Relaxed structures: TcSi

One point defect at a time was put into TcSi: Si vacancy; Tc vacancy; Si-on-Tc antisite. The perfect cell has 32 atoms. Its lattice was held, and the atoms relaxed.

A neutral Si vacancy in TcSi (P213), 32-atom cell, relaxed in r2SCAN:
{"group": "R3", "cell": {"a": 13.42, "c": 8.218}, "sites": [["Si", "9b", 0.0003, 0.5006, 0.9043], ["Si", "9b", 0.0483, 0.8568, 0.7057], ["Si", "9b", 0.0535, 0.3531, 0.6997], ["Si", "9b", 0.1353, 0.115, 0.3681], ["Si", "9b", 0.1483, 0.6981, 0.6954], ["Tc", "3a", 0, 0, 0.6052], ["Tc", "9b", 0.0002, 0.4991, 0.6151], ["Tc", "9b", 0.0063, 0.6288, 0.1279], ["Tc", "9b", 0.0077, 0.1228, 0.1263], ["Tc", "9b", 0.0383, 0.2125, 0.4588], ["Tc", "9b", 0.1721, 0.4601, 0.4621]]}

A neutral Si vacancy in TcSi (P213), 32-atom cell, relaxed in PBEsol:
{"group": "R3", "cell": {"a": 13.377, "c": 8.192}, "sites": [["Si", "9b", 0.0003, 0.5006, 0.9042], ["Si", "9b", 0.0487, 0.8566, 0.7051], ["Si", "9b", 0.0534, 0.3531, 0.6998], ["Si", "9b", 0.1352, 0.115, 0.368], ["Si", "9b", 0.1484, 0.6982, 0.6956], ["Tc", "3a", 0, 0, 0.606], ["Tc", "9b", 0.0001, 0.4991, 0.6141], ["Tc", "9b", 0.0068, 0.629, 0.1283], ["Tc", "9b", 0.0085, 0.1232, 0.126], ["Tc", "9b", 0.038, 0.2128, 0.4592], ["Tc", "9b", 0.1731, 0.4607, 0.4626]]}

A neutral Tc vacancy in TcSi (P213), 32-atom cell, relaxed in r2SCAN:
{"group": "R3", "cell": {"a": 13.42, "c": 8.218}, "sites": [["Si", "3a", 0, 0, 0.8752], ["Si", "9b", 0.0462, 0.8606, 0.6999], ["Si", "9b", 0.0517, 0.3538, 0.6991], ["Si", "9b", 0.1374, 0.1148, 0.3709], ["Si", "9b", 0.1462, 0.6987, 0.7017], ["Si", "9b", 0.1673, 0.3363, 0.2367], ["Tc", "9b", 0.001, 0.5005, 0.6148], ["Tc", "9b", 0.0045, 0.6265, 0.1274], ["Tc", "9b", 0.0067, 0.1251, 0.1278], ["Tc", "9b", 0.0399, 0.2112, 0.46], ["Tc", "9b", 0.1752, 0.4631, 0.4652]]}

A neutral Tc vacancy in TcSi (P213), 32-atom cell, relaxed in PBEsol:
{"group": "R3", "cell": {"a": 13.377, "c": 8.192}, "sites": [["Si", "3a", 0, 0, 0.8774], ["Si", "9b", 0.0461, 0.8606, 0.6989], ["Si", "9b", 0.0518, 0.3534, 0.6991], ["Si", "9b", 0.1365, 0.1146, 0.3707], ["Si", "9b", 0.1462, 0.6989, 0.7014], ["Si", "9b", 0.1669, 0.3357, 0.2369], ["Tc", "9b", 0.0009, 0.5005, 0.6139], ["Tc", "9b", 0.005, 0.6267, 0.1275], ["Tc", "9b", 0.0072, 0.1256, 0.1281], ["Tc", "9b", 0.0391, 0.2116, 0.4604], ["Tc", "9b", 0.1755, 0.4632, 0.4658]]}

A neutral Si-on-Tc antisite in TcSi (P213), 32-atom cell, relaxed in r2SCAN:
{"group": "R3", "cell": {"a": 13.42, "c": 8.218}, "sites": [["Si", "3a", 0, 0, 0.5681], ["Si", "3a", 0, 0, 0.895], ["Si", "9b", 0.0502, 0.35, 0.6979], ["Si", "9b", 0.0533, 0.8552, 0.7084], ["Si", "9b", 0.1453, 0.6987, 0.7024], ["Si", "9b", 0.1461, 0.1232, 0.3518], ["Si", "9b", 0.1658, 0.3334, 0.2432], ["Tc", "9b", 0.0034, 0.499, 0.6182], ["Tc", "9b", 0.0064, 0.6288, 0.1314], ["Tc", "9b", 0.0074, 0.1279, 0.1259], ["Tc", "9b", 0.0378, 0.2005, 0.4654], ["Tc", "9b", 0.1773, 0.4624, 0.4677]]}

A neutral Si-on-Tc antisite in TcSi (P213), 32-atom cell, relaxed in PBEsol:
{"group": "R3", "cell": {"a": 13.377, "c": 8.192}, "sites": [["Si", "3a", 0, 0, 0.5702], ["Si", "3a", 0, 0, 0.8966], ["Si", "9b", 0.05, 0.35, 0.6981], ["Si", "9b", 0.053, 0.8545, 0.7076], ["Si", "9b", 0.1454, 0.6987, 0.7018], ["Si", "9b", 0.1454, 0.1232, 0.3519], ["Si", "9b", 0.1658, 0.3337, 0.243], ["Tc", "9b", 0.0033, 0.4991, 0.617], ["Tc", "9b", 0.0075, 0.6292, 0.1317], ["Tc", "9b", 0.0078, 0.1284, 0.1264], ["Tc", "9b", 0.0372, 0.2014, 0.4655], ["Tc", "9b", 0.1776, 0.4628, 0.468]]}
